Relaxed structures: Al2B5N4P3

In Al2B5N4P3, every P atom was replaced by As or Sb. Each began in the structure of Al2B5N4P3, and the atoms and the lattice relaxed within its symmetry.

Al2B5N4P3 (Imm2), unstable to distortion according to a learned potential, relaxed in PBEsol (VASP):
{"group": "Imm2", "cell": {"a": 2.775, "b": 2.994, "c": 31.998}, "sites": [["Al", "2b", 0, 0.5, 0.1532], ["Al", "2b", 0, 0.5, 0.4407], ["B", "2b", 0, 0.5, 0.0029], ["B", "2b", 0, 0.5, 0.2918], ["B", "2b", 0, 0.5, 0.5567], ["B", "2b", 0, 0.5, 0.7155], ["B", "2b", 0, 0.5, 0.8445], ["N", "2a", 0, 0, 0.0301], ["N", "2a", 0, 0, 0.1888], ["N", "2a", 0, 0, 0.3181], ["N", "2a", 0, 0, 0.4772], ["P", "2a", 0, 0, 0.5948], ["P", "2a", 0, 0, 0.753], ["P", "2a", 0, 0, 0.8826]]}

Al2B5N4P3 (Imm2), unstable to distortion according to a learned potential, relaxed in OFR2 (VASP):
{"group": "Imm2", "cell": {"a": 2.83, "b": 3.014, "c": 31.749}, "sites": [["Al", "2b", 0, 0.5, 0.1525], ["Al", "2b", 0, 0.5, 0.4404], ["B", "2b", 0, 0.5, 0.0028], ["B", "2b", 0, 0.5, 0.2913], ["B", "2b", 0, 0.5, 0.5576], ["B", "2b", 0, 0.5, 0.7154], ["B", "2b", 0, 0.5, 0.8456], ["N", "2a", 0, 0, 0.0301], ["N", "2a", 0, 0, 0.1879], ["N", "2a", 0, 0, 0.3184], ["N", "2a", 0, 0, 0.4766], ["P", "2a", 0, 0, 0.5952], ["P", "2a", 0, 0, 0.7528], ["P", "2a", 0, 0, 0.8834]]}

Al2B5N4As3 (Imm2), unstable to distortion according to a learned potential, relaxed in PBEsol (VASP):
{"group": "Imm2", "cell": {"a": 2.615, "b": 2.899, "c": 43.475}, "sites": [["Al", "2b", 0, 0.5, 0.1717], ["Al", "2b", 0, 0.5, 0.4555], ["As", "2a", 0, 0, 0.583], ["As", "2a", 0, 0, 0.7552], ["As", "2a", 0, 0, 0.8658], ["B", "2b", 0, 0.5, 0.0042], ["B", "2b", 0, 0.5, 0.292], ["B", "2b", 0, 0.5, 0.5446], ["B", "2b", 0, 0.5, 0.7208], ["B", "2b", 0, 0.5, 0.8304], ["N", "2a", 0, 0, 0.0267], ["N", "2a", 0, 0, 0.2043], ["N", "2a", 0, 0, 0.3099], ["N", "2a", 0, 0, 0.4862]]}

Al2B5N4As3 (Imm2), held on the lattice of Al2B5N4P3, relaxed in r2SCAN (VASP):
{"group": "Imm2", "cell": {"a": 2.826, "b": 3.007, "c": 31.62}, "sites": [["Al", "2b", 0, 0.5, 0.1542], ["Al", "2b", 0, 0.5, 0.4438], ["As", "2a", 0, 0, 0.5948], ["As", "2a", 0, 0, 0.7526], ["As", "2a", 0, 0, 0.8849], ["B", "2b", 0, 0.5, 0.0025], ["B", "2b", 0, 0.5, 0.2938], ["B", "2b", 0, 0.5, 0.5544], ["B", "2b", 0, 0.5, 0.7124], ["B", "2b", 0, 0.5, 0.8443], ["N", "2a", 0, 0, 0.0289], ["N", "2a", 0, 0, 0.1868], ["N", "2a", 0, 0, 0.3191], ["N", "2a", 0, 0, 0.4775]]}

Al2B5N4As3 (Imm2), held on the lattice of Al2B5N4P3, relaxed in PBEsol (VASP):
{"group": "Imm2", "cell": {"a": 2.775, "b": 2.994, "c": 31.998}, "sites": [["Al", "2a", 0, 0, 0.1544], ["Al", "2a", 0, 0, 0.4439], ["As", "2b", 0, 0.5, 0.5942], ["As", "2b", 0, 0.5, 0.7526], ["As", "2b", 0, 0.5, 0.8842], ["B", "2a", 0, 0, 0.0027], ["B", "2a", 0, 0, 0.2947], ["B", "2a", 0, 0, 0.5536], ["B", "2a", 0, 0, 0.7125], ["B", "2a", 0, 0, 0.8435], ["N", "2b", 0, 0.5, 0.0289], ["N", "2b", 0, 0.5, 0.1878], ["N", "2b", 0, 0.5, 0.3189], ["N", "2b", 0, 0.5, 0.4781]]}

Al2B5N4As3 (Imm2), held on the lattice of Al2B5N4P3, relaxed in OFR2 (VASP):
{"group": "Imm2", "cell": {"a": 2.83, "b": 3.014, "c": 31.749}, "sites": [["Al", "2b", 0, 0.5, 0.1542], ["Al", "2b", 0, 0.5, 0.4437], ["As", "2a", 0, 0, 0.5947], ["As", "2a", 0, 0, 0.7526], ["As", "2a", 0, 0, 0.8848], ["B", "2b", 0, 0.5, 0.0026], ["B", "2b", 0, 0.5, 0.2938], ["B", "2b", 0, 0.5, 0.5544], ["B", "2b", 0, 0.5, 0.7125], ["B", "2b", 0, 0.5, 0.8443], ["N", "2a", 0, 0, 0.0289], ["N", "2a", 0, 0, 0.187], ["N", "2a", 0, 0, 0.319], ["N", "2a", 0, 0, 0.4775]]}
